Computed properties of Sc2ZnN (Cmcm)

The starting structure is a calculated one from the Alexandria database (agm002164865).

Method
Structure relaxed by r2SCAN in the program VASP. Also run on that structure: EV93 (VASP). Relaxed separately: PBEsol (VASP) and the machine-learned potential PET-MAD-S 1.6.

Computing times, on virtual CPUs of a shared Intel Xeon server
Method | k-points | One run
r2SCAN (VASP) | 12×9×12 | not given
r2SCAN (GPAW) | 12×9×12 | 84 min on 8 CPUs
PBEsol (VASP) | 12×9×12 | not given
EV93 (VASP) | 12×9×12 | not given
PET-MAD-S 1.6 | n/a | under 1 s on 1 CPU
One run is the wall time to compute the 8-atom cell from scratch, at fixed geometry with those k-points, plus any analysis of its bands, orbitals and charges, which differs between methods.

EV93 is Engel and Vosko's GGA, whose exchange was fitted to atoms' potentials and not to energies. The density of states is a broadened average over interpolated bands, and can be 20% or more from the value at the Fermi level itself.

Structure
The crystal is orthorhombic (Cmcm). Its primitive cell in extended XYZ format, in Å:
8
Lattice="3.1909 0 0 0 0 4.459 1.5954 -8.5228 0" pbc="T T T"
N 3.191 -5.102 3.344
N 1.595 -3.421 1.115
Sc 1.595 -6.692 3.344
Sc 3.191 -1.831 1.115
Sc 1.595 -3.572 3.344
Sc 3.191 -4.951 1.115
Zn 1.595 -0.677 3.344
Zn 3.191 -7.845 1.115

Properties
Property | Method and value
Formation energy (eV/atom) | r2SCAN gives −1.260, PBEsol gives −1.217, PET-MAD-S 1.6 gives −1.257
Volume per atom (Å³) | r2SCAN gives 15.16, PBEsol gives 14.75, PET-MAD-S 1.6 gives 15.02
Bulk modulus (GPa) | PET-MAD-S 1.6 gives 103
Density of states within 0.4 eV of E_F (states/eV per atom) | r2SCAN gives 0.47, PBEsol gives 0.51, EV93 gives 0.51

It has no band gap in r2SCAN, and the states at the Fermi level are mainly Sc d.

Stability
At 0 K, PET-MAD-S 1.6 finds no imaginary vibration in a supercell of 64 atoms.